Relaxed structures: Cs2Na3LiAs2

In Cs2Na3LiAs2, a fraction x of the As atoms was replaced by P. Every composition used one cell of 8 atoms with 2 of these sites, and the atoms and the lattice relaxed.

Cs2Na3LiAs2 (Pm), relaxed in LDA (GPAW):
{"group": "Pm", "cell": {"a": 6.843, "b": 4.87, "c": 7.116, "beta": 91.13}, "sites": [["As", "1a", 0.5172, 0, 0.2239], ["As", "1b", 0.9991, 0.5, 0.5938], ["Cs", "1a", 0.9983, 0, 0.9992], ["Cs", "1b", 0.5118, 0.5, 0.8411], ["Li", "1b", 0.7104, 0.5, 0.3298], ["Na", "1a", 0.2269, 0, 0.5252], ["Na", "1a", 0.795, 0, 0.5184], ["Na", "1b", 0.2918, 0.5, 0.302]]}

Cs2Na3LiAs2 (Pm), relaxed in SG4 (VASP):
{"group": "Pm", "cell": {"a": 6.994, "b": 4.975, "c": 7.278, "beta": 90.97}, "sites": [["As", "1a", 0.5179, 0, 0.2237], ["As", "1b", 0.9977, 0.5, 0.5918], ["Cs", "1a", 0.9977, 0, 0.0009], ["Cs", "1b", 0.5122, 0.5, 0.8416], ["Li", "1b", 0.7116, 0.5, 0.3303], ["Na", "1a", 0.2254, 0, 0.5243], ["Na", "1a", 0.7941, 0, 0.5174], ["Na", "1b", 0.2939, 0.5, 0.3032]]}

Cs2Na3LiAs2 (Pm), relaxed in CAM-B3LYP (our DFT code):
{"group": "Pm", "cell": {"a": 7.209, "b": 4.945, "c": 7.257, "beta": 90.66}, "sites": [["As", "1a", 0.2421, 0, 0.5175], ["As", "1b", 0.5725, 0.5, 0.9971], ["Cs", "1a", 0.0077, 0, 0.9966], ["Cs", "1b", 0.8362, 0.5, 0.5107], ["Li", "1b", 0.3363, 0.5, 0.7061], ["Na", "1a", 0.5118, 0, 0.8027], ["Na", "1a", 0.5148, 0, 0.2109], ["Na", "1b", 0.3119, 0.5, 0.3089]]}

Cs2Na3LiAs2 (Pm), relaxed in WC (SIESTA):
{"group": "Pm", "cell": {"a": 6.927, "b": 4.971, "c": 7.295, "beta": 90.91}, "sites": [["As", "1a", 0.5178, 0, 0.2198], ["As", "1b", 0.9984, 0.5, 0.5987], ["Cs", "1a", 0.9987, 0, 0.9984], ["Cs", "1b", 0.5118, 0.5, 0.8431], ["Li", "1b", 0.7135, 0.5, 0.328], ["Na", "1a", 0.2267, 0, 0.525], ["Na", "1a", 0.7923, 0, 0.5176], ["Na", "1b", 0.2913, 0.5, 0.3029]]}

Cs2Na3LiAsP (Pm), relaxed in PBEsol (our DFT code):
{"group": "Pm", "cell": {"a": 6.887, "b": 4.889, "c": 7.221, "beta": 90.84}, "sites": [["As", "1b", 0.9982, 0.5, 0.5928], ["Cs", "1a", 0.9965, 0, 0.0008], ["Cs", "1b", 0.5123, 0.5, 0.8487], ["Li", "1b", 0.7068, 0.5, 0.3278], ["Na", "1a", 0.2302, 0, 0.5218], ["Na", "1a", 0.7915, 0, 0.5141], ["Na", "1b", 0.2963, 0.5, 0.3005], ["P", "1a", 0.5186, 0, 0.2269]]}

Cs2Na3LiAsP (Pm), relaxed in r2SCAN (our DFT code):
{"group": "Pm", "cell": {"a": 7.094, "b": 4.909, "c": 7.198, "beta": 90.75}, "sites": [["As", "1b", 0.9985, 0.5, 0.5809], ["Cs", "1a", 0.9951, 0, 0.0068], ["Cs", "1b", 0.5118, 0.5, 0.8429], ["Li", "1b", 0.7037, 0.5, 0.3306], ["Na", "1a", 0.2229, 0, 0.519], ["Na", "1a", 0.7966, 0, 0.5128], ["Na", "1b", 0.3041, 0.5, 0.3028], ["P", "1a", 0.5178, 0, 0.2376]]}

Cs2Na3LiAsP (Pm), relaxed in LDA (GPAW):
{"group": "Pm", "cell": {"a": 6.76, "b": 4.805, "c": 7.085, "beta": 91.02}, "sites": [["As", "1b", 0.9996, 0.5, 0.5944], ["Cs", "1a", 0.9972, 0, 0.0005], ["Cs", "1b", 0.5121, 0.5, 0.8473], ["Li", "1b", 0.7058, 0.5, 0.3273], ["Na", "1a", 0.2319, 0, 0.523], ["Na", "1a", 0.7922, 0, 0.5151], ["Na", "1b", 0.294, 0.5, 0.2992], ["P", "1a", 0.5177, 0, 0.2265]]}

Cs2Na3LiAsP (Pm), relaxed in SG4 (VASP):
{"group": "Pm", "cell": {"a": 6.91, "b": 4.901, "c": 7.231, "beta": 90.83}, "sites": [["As", "1b", 0.9983, 0.5, 0.5927], ["Cs", "1a", 0.9961, 0, 0.0024], ["Cs", "1b", 0.5127, 0.5, 0.8479], ["Li", "1b", 0.7059, 0.5, 0.3275], ["Na", "1a", 0.2311, 0, 0.5225], ["Na", "1a", 0.7919, 0, 0.5135], ["Na", "1b", 0.2959, 0.5, 0.3], ["P", "1a", 0.5185, 0, 0.2269]]}

Cs2Na3LiAsP (Pm), relaxed in CAM-B3LYP (our DFT code):
{"group": "Pm", "cell": {"a": 7.147, "b": 4.881, "c": 7.193, "beta": 90.5}, "sites": [["As", "1b", 0.5724, 0.5, 0.9974], ["Cs", "1a", 0.0096, 0, 0.995], ["Cs", "1b", 0.8408, 0.5, 0.511], ["Li", "1b", 0.334, 0.5, 0.7017], ["Na", "1a", 0.5091, 0, 0.7998], ["Na", "1a", 0.5127, 0, 0.2149], ["Na", "1b", 0.3095, 0.5, 0.3127], ["P", "1a", 0.2453, 0, 0.5182]]}

Cs2Na3LiAsP (Pm), relaxed in WC (SIESTA):
{"group": "Pm", "cell": {"a": 6.839, "b": 4.906, "c": 7.258, "beta": 90.82}, "sites": [["As", "1b", 0.999, 0.5, 0.5993], ["Cs", "1a", 0.9973, 0, 0.9997], ["Cs", "1b", 0.5118, 0.5, 0.8492], ["Li", "1b", 0.7087, 0.5, 0.3254], ["Na", "1a", 0.2328, 0, 0.5233], ["Na", "1a", 0.7902, 0, 0.5145], ["Na", "1b", 0.2925, 0.5, 0.2999], ["P", "1a", 0.5182, 0, 0.222]]}

Cs2Na3LiP2 (Pm), relaxed in PBEsol (our DFT code):
{"group": "Pm", "cell": {"a": 6.799, "b": 4.835, "c": 7.158, "beta": 90.85}, "sites": [["Cs", "1a", 0.9976, 0, 0.9963], ["Cs", "1b", 0.5119, 0.5, 0.8466], ["Li", "1b", 0.7132, 0.5, 0.3312], ["Na", "1a", 0.2244, 0, 0.523], ["Na", "1a", 0.7931, 0, 0.5175], ["Na", "1b", 0.2947, 0.5, 0.3039], ["P", "1a", 0.5191, 0, 0.2268], ["P", "1b", 0.9964, 0.5, 0.588]]}

Cs2Na3LiP2 (Pm), relaxed in r2SCAN (our DFT code):
{"group": "Pm", "cell": {"a": 7.009, "b": 4.856, "c": 7.136, "beta": 90.74}, "sites": [["Cs", "1a", 0.9959, 0, 0.003], ["Cs", "1b", 0.5115, 0.5, 0.8409], ["Li", "1b", 0.7094, 0.5, 0.3336], ["Na", "1a", 0.2175, 0, 0.5202], ["Na", "1a", 0.7988, 0, 0.5157], ["Na", "1b", 0.3022, 0.5, 0.306], ["P", "1a", 0.5182, 0, 0.2377], ["P", "1b", 0.997, 0.5, 0.5763]]}

Cs2Na3LiP2 (Pm), relaxed in LDA (GPAW):
{"group": "Pm", "cell": {"a": 6.669, "b": 4.753, "c": 7.036, "beta": 91.03}, "sites": [["Cs", "1a", 0.9982, 0, 0.9954], ["Cs", "1b", 0.5115, 0.5, 0.8455], ["Li", "1b", 0.7121, 0.5, 0.3306], ["Na", "1a", 0.2266, 0, 0.5241], ["Na", "1a", 0.7937, 0, 0.5184], ["Na", "1b", 0.2921, 0.5, 0.3025], ["P", "1a", 0.5183, 0, 0.2265], ["P", "1b", 0.998, 0.5, 0.5904]]}

Cs2Na3LiP2 (Pm), relaxed in SG4 (VASP):
{"group": "Pm", "cell": {"a": 6.818, "b": 4.844, "c": 7.163, "beta": 90.82}, "sites": [["Cs", "1a", 0.9973, 0, 0.9979], ["Cs", "1b", 0.5122, 0.5, 0.8457], ["Li", "1b", 0.7131, 0.5, 0.3308], ["Na", "1a", 0.2244, 0, 0.5235], ["Na", "1a", 0.7931, 0, 0.5174], ["Na", "1b", 0.2949, 0.5, 0.3037], ["P", "1a", 0.5192, 0, 0.2267], ["P", "1b", 0.9963, 0.5, 0.5877]]}

Cs2Na3LiP2 (Pm), relaxed in CAM-B3LYP (our DFT code):
{"group": "Pm", "cell": {"a": 7.074, "b": 4.827, "c": 7.117, "beta": 90.47}, "sites": [["Cs", "1a", 0.0071, 0, 0.9955], ["Cs", "1b", 0.8386, 0.5, 0.5111], ["Li", "1b", 0.3371, 0.5, 0.7069], ["Na", "1a", 0.5116, 0, 0.8026], ["Na", "1a", 0.514, 0, 0.2095], ["Na", "1b", 0.3124, 0.5, 0.3106], ["P", "1a", 0.2457, 0, 0.5184], ["P", "1b", 0.5669, 0.5, 0.9958]]}

Cs2Na3LiP2 (Pm), relaxed in WC (SIESTA):
{"group": "Pm", "cell": {"a": 6.743, "b": 4.854, "c": 7.207, "beta": 90.84}, "sites": [["Cs", "1a", 0.9983, 0, 0.9943], ["Cs", "1b", 0.5115, 0.5, 0.8474], ["Li", "1b", 0.7147, 0.5, 0.3288], ["Na", "1a", 0.2278, 0, 0.5245], ["Na", "1a", 0.7916, 0, 0.5175], ["Na", "1b", 0.2903, 0.5, 0.3028], ["P", "1a", 0.5187, 0, 0.2219], ["P", "1b", 0.9975, 0.5, 0.5961]]}
